Relaxed structures: WMoTe4

In strained WMoTe4, one W atom in 4 was replaced by Sc, Ta or Bi. All runs used one cell of 24 atoms, in which the atoms and the lattice normal to the strained plane relaxed.

WMoTe4 (P-6m2), under -1.6% of biaxial strain in the (0001) plane, relaxed in rev-vdW-DF2 (VASP):
{"group": "P-6m2", "cell": {"a": 3.478, "c": 14.204}, "sites": [["Mo", "1c", "1/3", "2/3", 0], ["Te", "2h", "1/3", "2/3", 0.37], ["Te", "2i", "2/3", "1/3", 0.1293], ["W", "1f", "2/3", "1/3", 0.5]]}

Sc substituting for W in WMoTe4 (P-6m2), under -1.6% of biaxial strain in the (0001) plane, 1 in 4, relaxed in rev-vdW-DF2 (VASP):
{"group": "P-6m2", "cell": {"a": 6.957, "c": 14.3}, "sites": [["Mo", "1c", "1/3", "2/3", 0], ["Mo", "3j", 0.3349, 0.1674, 0], ["Sc", "1b", 0, 0, 0.5], ["Te", "2g", 0, 0, 0.1275], ["Te", "2h", "1/3", "2/3", 0.3874], ["Te", "6n", 0.0005, 0.5003, 0.1287], ["Te", "6n", 0.3357, 0.1678, 0.3604], ["W", "3k", 0.525, 0.05, 0.5]]}

Ta substituting for W in WMoTe4 (P-6m2), under -1.6% of biaxial strain in the (0001) plane, 1 in 4, relaxed in rev-vdW-DF2 (VASP):
{"group": "P-6m2", "cell": {"a": 6.957, "c": 14.267}, "sites": [["Mo", "1c", "1/3", "2/3", 0], ["Mo", "3j", 0.3345, 0.1672, 0], ["Ta", "1b", 0, 0, 0.5], ["Te", "2g", 0, 0, 0.1282], ["Te", "2h", "1/3", "2/3", 0.3798], ["Te", "6n", 0.0004, 0.5002, 0.1291], ["Te", "6n", 0.3347, 0.1674, 0.3654], ["W", "3k", 0.5132, 0.0264, 0.5]]}

Bi substituting for W in WMoTe4 (P-6m2), under -1.6% of biaxial strain in the (0001) plane, 1 in 4, relaxed in rev-vdW-DF2 (VASP):
24
Lattice="3.4783 6.0246 0.0005 -6.9566 0 -0.0001 0.0002 0.0011 14.9584" pbc="T T T"
Te -3.491 2.007 1.82
Te -0.012 1.995 1.83
Te -1.751 5.001 1.847
Te 1.726 5.001 1.847
Te -1.945 0.94 5.149
Te -5.021 0.95 5.151
Te 0 4.082 5.552
Te -3.481 4.072 5.91
W -3.483 1.636 7.477
Bi -0.005 1.688 7.477
W -1.492 5.448 7.475
W 1.482 5.447 7.479
Te -3.486 4.072 9.044
Te -0.012 4.081 9.402
Te -5.021 0.941 9.804
Te -1.946 0.95 9.803
Te -3.49 2.008 13.135
Te -0.012 1.996 13.125
Te -1.751 5.002 13.109
Te 1.726 5.003 13.109
Mo -5.229 0.979 14.957
Mo -1.751 0.979 14.957
Mo -3.49 4.021 14.957
Mo -0.012 4.01 14.957
